Relaxed structures: VSi2O6

Films of VSi2O6 with (001) faces were cut to different thicknesses. Each has the bulk's composition, and bare surfaces. Indices refer to the conventional cell of the ordered crystal (C2/c). The in-plane lattice was held at the bulk's, and all atoms relaxed.

VSi2O6 (C2/c), spin-polarized, relaxed in PBEsol:
{"group": "C2/c", "cell": {"a": 9.504, "b": 8.643, "c": 5.312, "beta": 110.1}, "sites": [["O", "8f", 0.1125, 0.0688, 0.1293], ["O", "8f", 0.1401, 0.2383, 0.7298], ["O", "8f", 0.1411, 0.489, 0.4575], ["Si", "8f", 0.2017, 0.4147, 0.7545], ["V", "4e", 0, 0.1015, 0.75]]}

The (001) surface of VSi2O6 (C2/c), 5.0 Å film, spin-polarized, relaxed in r2SCAN:
18
Lattice="6.421 0.0261 0 -0.5813 6.3947 0 0 0 17.5652" pbc="T T F"
O 0.063 6.09 6.492
O 2.076 4.108 6.711
O 3.563 0.163 6.763
Si 1.577 5.676 7.025
V 4.753 6.211 7.34
O 4.312 4.536 7.591
Si 3.059 3.502 7.928
O 4.123 2.345 8.569
O 1.345 5.716 8.643
O 1.805 3.151 8.922
O 6.03 0.153 8.997
Si 0.091 5.365 9.638
O 5.259 4.357 9.974
V 4.818 2.682 10.225
Si 1.573 3.191 10.54
O 0.169 2.31 10.803
O 1.074 4.758 10.854
O 3.087 2.777 11.073

The (001) surface of VSi2O6 (C2/c), 5.0 Å film, spin-polarized, relaxed in PBEsol:
18
Lattice="6.4232 -0.0001 0 -0.6076 6.3944 0 0 0 17.5652" pbc="T T F"
O 0.079 6.052 6.45
O 3.622 0.12 6.726
O 2.073 4.064 6.709
Si 1.596 5.648 7.001
V 4.78 6.144 7.286
O 4.321 4.484 7.576
Si 3.035 3.488 7.963
O 4.081 2.331 8.643
O 1.369 5.715 8.63
O 6.065 0.125 8.922
O 1.747 3.135 8.936
Si 0.08 5.363 9.602
O 5.217 4.366 9.989
V 4.759 2.706 10.279
Si 1.519 3.202 10.564
O 0.101 2.336 10.839
O 1.042 4.787 10.856
O 3.036 2.798 11.115

The (001) surface of VSi2O6 (C2/c), 7.5 Å film, spin-polarized, relaxed in r2SCAN:
27
Lattice="6.421 0.0261 0 -0.5813 6.3947 0 0 0 20.0596" pbc="T T F"
O 0.994 4.871 6.082
O 0.021 0.513 6.871
Si 0.874 6.045 7.125
O 2.915 0.455 7.217
O 4.178 4.903 7.235
V 4.741 0.382 7.415
O 4.722 2.296 8.063
Si 4.032 3.733 8.266
O 0.611 5.566 8.708
O 2.529 3.487 8.842
O 5.235 0.217 9.301
O 5.006 4.087 9.687
Si 5.822 5.525 9.737
V 5.161 2.018 10.03
Si 2.169 2.982 10.323
O 0.814 2.033 10.372
O 3.362 1.921 10.758
O -0.13 5.905 11.218
O 2.121 4.192 11.352
Si 0.555 1.03 11.794
O 5.479 1.607 11.997
V 3.573 1.444 12.645
O 1.705 1.286 12.825
O 3.237 6.029 12.843
Si 2.573 4.499 12.934
O 3.568 3.153 13.188
O 1.393 4.508 13.978

The (001) surface of VSi2O6 (C2/c), 7.5 Å film, spin-polarized, relaxed in PBEsol:
27
Lattice="6.4232 -0.0001 0 -0.6076 6.3944 0 0 0 20.0596" pbc="T T F"
O 0.925 4.792 6.089
O -0.02 0.511 6.839
O 2.953 0.441 7.124
Si 0.849 6.007 7.051
O 4.167 4.888 7.249
V 4.736 0.344 7.411
O 4.709 2.241 8.107
Si 4.012 3.703 8.277
O 0.623 5.655 8.695
O 2.506 3.467 8.852
O 5.209 0.213 9.282
O 5.016 4.074 9.667
Si 5.813 5.54 9.696
V 5.195 2.04 10.03
O 0.813 2.054 10.393
Si 2.197 2.987 10.364
O 3.375 1.881 10.778
O -0.161 5.893 11.207
O 2.196 4.225 11.365
Si 0.539 1.02 11.782
O 5.441 1.575 11.952
V 3.549 1.423 12.649
O 1.704 1.286 12.811
O 3.208 6.051 12.936
Si 2.524 4.483 13.009
O 3.558 3.099 13.221
O 1.308 4.444 13.971

The (001) surface of VSi2O6 (C2/c), 10.0 Å film, spin-polarized, relaxed in r2SCAN:
36
Lattice="6.421 0.0261 0 -0.5813 6.3947 0 0 0 22.5539" pbc="T T F"
O 1.037 4.952 6.221
O 0.148 0.646 6.935
O 4.372 5 7.182
Si 0.969 6.165 7.243
O 3.033 0.521 7.265
V 4.859 0.461 7.447
O 4.815 2.385 8.094
Si 4.157 3.86 8.241
O 2.627 3.68 8.71
O 0.707 5.74 8.837
O 5.27 0.294 9.327
O 5.067 4.207 9.668
Si 5.871 5.642 9.806
O 0.73 2.283 9.932
V 5.32 2.144 9.979
Si 2.139 3.028 10.105
O 3.397 2.087 10.626
O 2.009 4.215 11.21
O -0.204 5.875 11.344
O 5.411 1.634 11.928
Si 0.248 0.667 12.449
O 1.657 1.412 12.622
V 3.488 1.578 12.575
Si 2.355 4.474 12.748
O 3.16 5.909 12.886
O 3.538 3.427 13.227
O 1.098 4.35 13.717
O 6.181 0.042 13.844
Si 4.07 6.256 14.313
O 3.993 1.336 14.46
V 3.949 3.261 15.107
O 5.775 3.2 15.289
Si 0.836 3.925 15.311
O 3.854 5.116 15.372
O 2.239 3.049 15.619
O 0.768 5.138 16.333

The (001) surface of VSi2O6 (C2/c), 10.0 Å film, spin-polarized, relaxed in PBEsol:
36
Lattice="6.4232 -0.0001 0 -0.6076 6.3944 0 0 0 22.5539" pbc="T T F"
O 0.968 4.865 6.216
O 0.098 0.632 6.902
O 3.051 0.508 7.182
O 4.333 4.992 7.202
Si 0.936 6.104 7.154
V 4.84 0.425 7.426
O 4.787 2.337 8.102
Si 4.126 3.825 8.25
O 2.591 3.651 8.725
O 0.712 5.802 8.811
O 5.255 0.276 9.306
O 5.076 4.175 9.654
Si 5.872 5.635 9.767
V 5.302 2.11 9.966
O 0.698 2.259 9.96
Si 2.122 3.003 10.134
O 3.406 2.069 10.641
O 1.987 4.2 11.233
O -0.222 5.878 11.321
O 5.39 1.615 11.913
Si 0.251 0.681 12.42
O 1.675 1.425 12.594
V 3.494 1.574 12.588
Si 2.316 4.443 12.787
O 3.113 5.903 12.9
O 3.541 3.407 13.248
O 1.053 4.276 13.743
O 6.205 0.033 13.829
Si 4.062 6.253 14.304
O 4.008 1.347 14.452
V 3.955 3.258 15.128
O 5.745 3.176 15.372
Si 0.829 3.975 15.399
O 3.855 5.086 15.352
O 2.275 3.052 15.652
O 0.797 5.213 16.338
